Relaxed structures: Sr2AgZn

In Sr2AgZn, every Zn atom was replaced by Mg, Al or Ga. Each began in the structure of Sr2AgZn, and the atoms and the lattice relaxed within its symmetry.

Sr2AgZn (P4/mmm), relaxed in PBEsol (our DFT code):
{"group": "P4/mmm", "cell": {"a": 3.848, "c": 7.632}, "sites": [["Ag", "1c", 0.5, 0.5, 0], ["Sr", "2g", 0, 0, 0.2515], ["Zn", "1d", 0.5, 0.5, 0.5]]}

Sr2AgZn (P4/mmm), relaxed in LDA (VASP):
{"group": "P4/mmm", "cell": {"a": 3.803, "c": 7.387}, "sites": [["Ag", "1c", 0.5, 0.5, 0], ["Sr", "2g", 0, 0, 0.2516], ["Zn", "1d", 0.5, 0.5, 0.5]]}

Sr2AgZn (P4/mmm), relaxed in SG4 (VASP):
{"group": "P4/mmm", "cell": {"a": 3.862, "c": 7.682}, "sites": [["Ag", "1c", 0.5, 0.5, 0], ["Sr", "2g", 0, 0, 0.2519], ["Zn", "1d", 0.5, 0.5, 0.5]]}

Sr2AgMg (P4/mmm), relaxed in LDA (VASP):
{"group": "P4/mmm", "cell": {"a": 3.797, "c": 8.348}, "sites": [["Ag", "1c", 0.5, 0.5, 0], ["Mg", "1d", 0.5, 0.5, 0.5], ["Sr", "2g", 0, 0, 0.222]]}

Sr2AgMg (P4/mmm), relaxed in SG4 (VASP):
{"group": "P4/mmm", "cell": {"a": 3.914, "c": 8.37}, "sites": [["Ag", "1c", 0.5, 0.5, 0], ["Mg", "1d", 0.5, 0.5, 0.5], ["Sr", "2g", 0, 0, 0.2265]]}

Sr2AgMg (P4/mmm), relaxed in MS2 (VASP):
{"group": "P4/mmm", "cell": {"a": 3.987, "c": 8.244}, "sites": [["Ag", "1c", 0.5, 0.5, 0], ["Mg", "1d", 0.5, 0.5, 0.5], ["Sr", "2g", 0, 0, 0.2307]]}

Sr2AgAl (P4/mmm), unstable to distortion according to a learned potential, relaxed in PBEsol (our DFT code):
{"group": "P4/mmm", "cell": {"a": 3.793, "c": 8.039}, "sites": [["Ag", "1c", 0.5, 0.5, 0], ["Al", "1d", 0.5, 0.5, 0.5], ["Sr", "2g", 0, 0, 0.2436]]}

Sr2AgAl (P4/mmm), unstable to distortion according to a learned potential, relaxed in LDA (VASP):
{"group": "P4/mmm", "cell": {"a": 3.729, "c": 7.951}, "sites": [["Ag", "1c", 0.5, 0.5, 0], ["Al", "1d", 0.5, 0.5, 0.5], ["Sr", "2g", 0, 0, 0.2411]]}

Sr2AgAl (P4/mmm), unstable to distortion according to a learned potential, relaxed in SG4 (VASP):
{"group": "P4/mmm", "cell": {"a": 3.804, "c": 8.068}, "sites": [["Ag", "1c", 0.5, 0.5, 0], ["Al", "1d", 0.5, 0.5, 0.5], ["Sr", "2g", 0, 0, 0.2448]]}

Sr2AgAl (P4/mmm), unstable to distortion according to a learned potential, relaxed in MS2 (VASP):
{"group": "P4/mmm", "cell": {"a": 3.822, "c": 8.257}, "sites": [["Ag", "1c", 0.5, 0.5, 0], ["Al", "1d", 0.5, 0.5, 0.5], ["Sr", "2g", 0, 0, 0.2459]]}

Sr2AgGa (P4/mmm), relaxed in PBEsol (our DFT code):
{"group": "P4/mmm", "cell": {"a": 3.775, "c": 7.916}, "sites": [["Ag", "1c", 0.5, 0.5, 0], ["Ga", "1d", 0.5, 0.5, 0.5], ["Sr", "2g", 0, 0, 0.2498]]}

Sr2AgGa (P4/mmm), relaxed in LDA (VASP):
{"group": "P4/mmm", "cell": {"a": 3.703, "c": 7.826}, "sites": [["Ag", "1c", 0.5, 0.5, 0], ["Ga", "1d", 0.5, 0.5, 0.5], ["Sr", "2g", 0, 0, 0.2488]]}

Sr2AgGa (P4/mmm), relaxed in SG4 (VASP):
{"group": "P4/mmm", "cell": {"a": 3.788, "c": 7.944}, "sites": [["Ag", "1c", 0.5, 0.5, 0], ["Ga", "1d", 0.5, 0.5, 0.5], ["Sr", "2g", 0, 0, 0.2506]]}

Sr2AgGa (P4/mmm), relaxed in MS2 (VASP):
{"group": "P4/mmm", "cell": {"a": 3.837, "c": 7.977}, "sites": [["Ag", "1c", 0.5, 0.5, 0], ["Ga", "1d", 0.5, 0.5, 0.5], ["Sr", "2g", 0, 0, 0.2509]]}

Sr2AgMg (P4/mmm), held on the lattice of Sr2AgZn, relaxed in r2SCAN (our DFT code):
{"group": "P4/mmm", "cell": {"a": 3.9, "c": 7.777}, "sites": [["Ag", "1c", 0.5, 0.5, 0], ["Mg", "1d", 0.5, 0.5, 0.5], ["Sr", "2g", 0, 0, 0.2321]]}

Sr2AgMg (P4/mmm), held on the lattice of Sr2AgZn, relaxed in PBEsol (our DFT code):
{"group": "P4/mmm", "cell": {"a": 3.848, "c": 7.634}, "sites": [["Ag", "1c", 0.5, 0.5, 0], ["Mg", "1d", 0.5, 0.5, 0.5], ["Sr", "2g", 0, 0, 0.2316]]}

Sr2AgMg (P4/mmm), held on the lattice of Sr2AgZn, relaxed in LDA (VASP):
{"group": "P4/mmm", "cell": {"a": 3.803, "c": 7.388}, "sites": [["Ag", "1c", 0.5, 0.5, 0], ["Mg", "1d", 0.5, 0.5, 0.5], ["Sr", "2g", 0, 0, 0.2318]]}

Sr2AgMg (P4/mmm), held on the lattice of Sr2AgZn, relaxed in SG4 (VASP):
{"group": "P4/mmm", "cell": {"a": 3.861, "c": 7.683}, "sites": [["Ag", "1c", 0.5, 0.5, 0], ["Mg", "1d", 0.5, 0.5, 0.5], ["Sr", "2g", 0, 0, 0.2321]]}

Sr2AgMg (P4/mmm), held on the lattice of Sr2AgZn, relaxed in MS2 (VASP):
{"group": "P4/mmm", "cell": {"a": 3.891, "c": 7.75}, "sites": [["Ag", "1c", 0.5, 0.5, 0], ["Mg", "1d", 0.5, 0.5, 0.5], ["Sr", "2g", 0, 0, 0.2339]]}
